Crystal record: BaCa2Sr3F6 (C2/m)

This crystal was built from BaSrF2 (R-3m) by replacing 66.7% of the Ba by Ca in an ordered pattern.

Method
We optimised the atoms and lattice with plane-wave r2SCAN, keeping the symmetry. For comparison we relaxed it with the hybrid HSE06 and PBEsol.

Computing times, on virtual CPUs of a shared AMD EPYC server
Method | k-points | One run
r2SCAN | 5×5×5 | 2 min on 1 CPU
PBEsol | 5×5×5 | 1.7 min on 1 CPU
HSE06 | 5×5×5 | 4.4 min on 6 CPUs
One run is the wall time to compute the 12-atom cell from scratch, at fixed geometry with those k-points, plus any analysis of its bands, orbitals and charges, which differs between methods.

HSE06 tends to make a metal's bands too wide and its moments too large, so a GGA is often nearer to measurement. The density of states is a broadened average over interpolated bands, and can be 20% or more from the value at the Fermi level itself.

Structure
The crystal is monoclinic (C2/m). Its primitive cell in extended XYZ format, in Å:
12
Lattice="0 -2.3824 6.5571 0 7.1557 0.0033 -6.2029 3.5779 0.0016" pbc="T T T"
F -0.148 2.303 0.826
F -1.92 5.881 0.827
F -4.135 2.552 0.826
F -4.135 2.221 5.735
F -0.148 2.471 5.735
F -1.92 6.049 5.736
Sr -0.048 2.387 3.28
Sr -2.019 5.965 3.282
Sr -4.135 2.387 3.28
Ca -6.201 3.578 0.002
Ca -2.069 3.578 0.002
Ba -4.135 7.156 0.003

Properties
Property | Method and value
Formation energy (eV/atom) | r2SCAN gives −3.011, HSE06 gives −2.878, PBEsol gives −2.818
Volume per atom (Å³) | r2SCAN gives 24.26, HSE06 gives 24.62, PBEsol gives 23.58
Bulk modulus (GPa) | PBEsol gives 41
Density of states within 0.4 eV of E_F (states/eV per atom) | r2SCAN gives 0.43, HSE06 gives 0.34, PBEsol gives 0.49
Shear modulus (GPa) | PBEsol gives 16
Debye temperature from elasticity (K) | PBEsol gives 253

It has no band gap in r2SCAN. It has none in HSE06 either.

Stability
At 0 K, r2SCAN finds no imaginary vibration at the zone centre. Its r2SCAN energy of mixing from BaSrF2 and CaSrF2 in the R-3m structure is +14 meV/atom.